Relaxed structures: Ba2AuCu

One point defect at a time was put into Ba2AuCu: Cu vacancy; Ba vacancy (next to 4 Au and 3 Cu). The perfect cell has 32 atoms. Its lattice was held, and the atoms relaxed.

A neutral Cu vacancy in Ba2AuCu (Pmc21), 32-atom cell, relaxed in r2SCAN:
31
Lattice="0 6.4628 8.63 0 -6.4628 8.63 9.4226 6.4628 0" pbc="T T T"
Au 7.073 5.537 1.828
Ba 2.396 2.433 3.117
Ba 4.678 5.664 4.297
Ba 0 -0.694 4.356
Cu 0 -4.189 5.618
Cu 4.739 2.241 5.603
Au 7.081 0.941 6.135
Au 2.519 0.832 6.176
Au 6.904 7.294 6.176
Ba 2.36 -2.446 7.431
Ba 2.376 4.011 7.447
Ba 7.063 4.016 7.431
Ba 0 0.755 8.517
Ba 0 -5.685 8.625
Ba 4.732 0.788 8.645
Ba 4.691 7.251 8.645
Cu 0 -2.242 9.95
Cu 4.71 -2.242 9.931
Cu 0 4.239 9.915
Cu 4.712 4.22 9.931
Au 2.347 -0.944 10.44
Au 7.076 5.518 10.44
Au 2.35 5.537 10.458
Ba 7.027 2.433 11.747
Ba 2.324 2.469 11.727
Ba 7.099 8.932 11.727
Ba 0 -0.681 12.887
Ba 4.745 5.664 12.927
Cu 4.683 2.241 14.233
Au 2.341 0.941 14.765
Ba 7.046 4.011 16.077

A neutral Cu vacancy in Ba2AuCu (Pmc21), 32-atom cell, relaxed in PBEsol:
31
Lattice="0 6.3603 8.449 0 -6.3603 8.449 9.2449 6.3603 0" pbc="T T T"
Au 6.936 5.447 1.791
Ba 2.343 2.384 3.04
Ba 4.596 5.566 4.218
Ba 0 -0.715 4.269
Cu 0 -4.114 5.496
Cu 4.644 2.222 5.481
Au 2.443 0.829 6.044
Au 6.944 0.923 6.01
Au 6.802 7.19 6.044
Ba 2.313 -2.399 7.265
Ba 2.33 3.959 7.283
Ba 6.931 3.961 7.265
Ba 0 0.753 8.365
Ba 0 -5.582 8.453
Ba 4.637 0.792 8.468
Ba 4.608 7.152 8.468
Cu 0 -2.218 9.738
Cu 4.62 -2.215 9.718
Cu 4.625 4.145 9.718
Cu 0 4.16 9.706
Au 2.304 -0.928 10.226
Au 2.309 5.447 10.239
Au 6.94 5.432 10.226
Ba 2.284 2.415 11.476
Ba 6.902 2.384 11.489
Ba 6.961 8.776 11.476
Ba 0 -0.685 12.632
Ba 4.649 5.566 12.667
Cu 4.601 2.222 13.93
Au 2.301 0.923 14.459
Ba 6.915 3.959 15.732

A neutral Ba vacancy (next to 4 Au and 3 Cu) in Ba2AuCu (Pmc21), 32-atom cell, relaxed in r2SCAN:
31
Lattice="0 6.4628 8.63 0 -6.4628 8.63 9.4226 6.4628 0" pbc="T T T"
Au 7.029 5.456 1.902
Ba 2.254 2.347 2.991
Ba 4.725 5.629 4.333
Ba 0 -0.833 4.378
Cu 4.662 2.249 5.592
Cu 0 2.291 5.577
Au 7.01 0.935 6.046
Au 2.329 1.023 6.12
Au 7.094 7.486 6.12
Ba 2.264 -2.574 7.505
Ba 7.159 3.889 7.505
Ba 2.257 4.189 7.458
Ba 0 0.844 8.583
Ba 4.664 0.778 8.584
Ba 4.759 7.24 8.584
Cu 4.693 -2.259 9.912
Cu 4.73 4.204 9.912
Cu 0 -2.016 10.001
Cu 0 4.349 10.005
Au 2.376 -0.938 10.463
Au 2.393 5.456 10.532
Au 7.046 5.525 10.463
Ba 7.169 2.347 11.621
Ba 2.351 2.412 11.731
Ba 7.072 8.875 11.731
Ba 0 -0.807 12.952
Ba 4.697 5.629 12.963
Cu 4.761 2.249 14.222
Cu 0 2.115 14.265
Au 2.413 0.935 14.676
Ba 7.166 4.189 16.088

A neutral Ba vacancy (next to 4 Au and 3 Cu) in Ba2AuCu (Pmc21), 32-atom cell, relaxed in PBEsol:
31
Lattice="0 6.3603 8.449 0 -6.3603 8.449 9.2449 6.3603 0" pbc="T T T"
Au 6.905 5.38 1.857
Ba 2.21 2.308 2.922
Ba 0 -0.834 4.294
Ba 4.637 5.538 4.253
Cu 4.58 2.228 5.476
Cu 0 2.255 5.458
Au 6.885 0.922 5.933
Au 2.289 0.987 5.999
Au 6.956 7.347 5.999
Ba 2.23 -2.499 7.327
Ba 7.015 3.862 7.327
Ba 2.221 4.106 7.284
Ba 0 0.841 8.428
Ba 4.593 0.776 8.421
Ba 4.652 7.136 8.421
Cu 4.611 -2.233 9.698
Cu 4.634 4.127 9.698
Cu 0 -2.012 9.78
Cu 0 4.253 9.782
Au 2.341 -0.919 10.248
Au 6.904 5.441 10.248
Au 2.34 5.38 10.306
Ba 7.035 2.308 11.371
Ba 2.308 2.373 11.477
Ba 6.937 8.733 11.477
Ba 0 -0.8 12.685
Ba 4.608 5.538 12.702
Cu 4.665 2.228 13.925
Cu 0 2.099 13.967
Au 2.36 0.922 14.382
Ba 7.024 4.106 15.732
